Relaxed structures: MnIr

In MnIr, every Ir atom was replaced by Co, Rh or Pt. Each began in the structure of MnIr, and the atoms and the lattice relaxed within its symmetry.

MnIr (Pmma), spin-polarized, relaxed in PBEsol (our DFT code):
{"group": "Pmma", "cell": {"a": 4.15, "b": 2.657, "c": 4.509}, "sites": [["Ir", "2f", 0.25, 0.5, 0.6808], ["Mn", "2e", 0.25, 0, 0.165]]}

MnIr (Pmma), spin-polarized, relaxed in optPBE-vdW (VASP):
{"group": "Pmma", "cell": {"a": 4.234, "b": 2.718, "c": 4.575}, "sites": [["Ir", "2f", 0.25, 0.5, 0.6824], ["Mn", "2e", 0.25, 0, 0.169]]}

MnIr (Pmma), spin-polarized, relaxed in r2SCAN (our DFT code):
{"group": "Pmma", "cell": {"a": 4.28, "b": 2.818, "c": 4.534}, "sites": [["Ir", "2f", 0.25, 0.5, 0.6922], ["Mn", "2e", 0.25, 0, 0.1898]]}

MnIr (Pmma), spin-polarized, relaxed in HSE06 (our DFT code) (doubtful: it relaxed to a cell whose proportions differ from the given one's by over 8%):
{"group": "Pmma", "cell": {"a": 4.347, "b": 2.996, "c": 4.422}, "sites": [["Ir", "2f", 0.25, 0.5, 0.7155], ["Mn", "2e", 0.25, 0, 0.2145]]}

MnCo (Pmma), spin-polarized, relaxed in PBEsol (our DFT code):
{"group": "Pmma", "cell": {"a": 3.892, "b": 2.425, "c": 4.268}, "sites": [["Co", "2f", 0.25, 0.5, 0.6653], ["Mn", "2e", 0.25, 0, 0.1655]]}

MnRh (Pmma), spin-polarized, relaxed in PBEsol (our DFT code):
{"group": "Pmma", "cell": {"a": 4.149, "b": 2.659, "c": 4.5}, "sites": [["Mn", "2e", 0.25, 0, 0.1692], ["Rh", "2f", 0.25, 0.5, 0.6808]]}

MnRh (Pmma), spin-polarized, relaxed in r2SCAN (our DFT code) (doubtful: it relaxed to a cell whose proportions differ from the given one's by over 8%):
{"group": "Pmma", "cell": {"a": 4.318, "b": 2.901, "c": 4.449}, "sites": [["Mn", "2e", 0.25, 0, 0.2067], ["Rh", "2f", 0.25, 0.5, 0.707]]}

MnPt (Pmma), spin-polarized, relaxed in PBEsol (our DFT code):
{"group": "Pmma", "cell": {"a": 4.325, "b": 2.738, "c": 4.656}, "sites": [["Mn", "2e", 0.25, 0, 0.1759], ["Pt", "2f", 0.25, 0.5, 0.6833]]}

MnPt (Pmma), spin-polarized, relaxed in optPBE-vdW (VASP):
{"group": "Pmma", "cell": {"a": 4.441, "b": 2.809, "c": 4.723}, "sites": [["Mn", "2e", 0.25, 0, 0.1823], ["Pt", "2f", 0.25, 0.5, 0.6881]]}

MnPt (Pmma), spin-polarized, relaxed in HSE06 (our DFT code):
{"group": "Pmma", "cell": {"a": 4.545, "b": 2.882, "c": 4.686}, "sites": [["Mn", "2e", 0.25, 0, 0.2034], ["Pt", "2f", 0.25, 0.5, 0.701]]}

MnCo (Pmmn), held on the lattice of MnIr, spin-polarized, relaxed in PBEsol (our DFT code):
{"group": "Pmmn", "origin": 2, "cell": {"a": 4.15, "b": 5.315, "c": 4.509}, "sites": [["Co", "4e", 0.25, 0.0035, 0.6627], ["Mn", "2a", 0.25, 0.25, 0.1774], ["Mn", "2b", 0.25, 0.75, 0.1764]]}

MnCo (Pmmn), held on the lattice of MnIr, spin-polarized, relaxed in r2SCAN (our DFT code) (doubtful):
{"group": "Pmmn", "origin": 2, "cell": {"a": 4.28, "b": 5.638, "c": 4.534}, "sites": [["Co", "4e", 0.25, 0.0215, 0.6452], ["Mn", "2a", 0.25, 0.25, 0.1678], ["Mn", "2b", 0.25, 0.75, 0.1566]]}
